Orthorhombic ZrSiSe4 from first principles

ZrSiSe4 was modelled from SnSiO4 (P2/m; itself made from SnO2 by substitution) by replacing Sn by Zr, then replacing O by Se.

How was it computed?
PBE: plane-wave DFT (Quantum ESPRESSO), gave the structure
SevenNet-l3i5: machine-learned potential, relaxed for itself

Computing times, on virtual CPUs of a shared server
Method | k-points | One run
PBE (Quantum ESPRESSO) | 7×7×11 | 2 min on 2 CPUs
r2SCAN+rVV10 (VASP) | 7×7×11 | not given
SevenNet-l3i5 | n/a | under 1 s on 1 CPU
One run is the wall time to compute the 6-atom cell from scratch, at fixed geometry with those k-points, plus any analysis of its bands, orbitals and charges, which differs between methods.

A machine-learned potential finds that this structure, once disturbed, distorts and gains at least 44 meV per atom. The density of states is a broadened average over interpolated bands, and can be 20% or more from the value at the Fermi level itself.

Where are the atoms?
The crystal is orthorhombic, Cmmm (No. 65), with a = 8.740 Å, b = 8.947 Å, c = 3.687 Å. Its sites are Se 4i (0, 0.291, 0), 4h (0.184, 0, 1/2); Si 2a (0, 0, 0); Zr 2c (0, 1/2, 1/2).

What is known of its stability?
At 0 K, local-orbital LDA in the program CP2K finds it unstable, with imaginary vibration at the zone centre (down to 30i cm⁻¹).

What does the calculation predict?
Property | Method and value
Formation energy (eV/atom) | PBE gives −0.631, SevenNet-l3i5 gives −0.627
Volume per atom (Å³) | PBE gives 24.03, SevenNet-l3i5 gives 24.22
Density of states at E_F (states/eV per atom) | PBE gives 0.18
Highest phonon at Γ (cm⁻¹) | SevenNet-l3i5 gives 347

It has no band gap in PBE, and the states at the Fermi level are mainly Se p.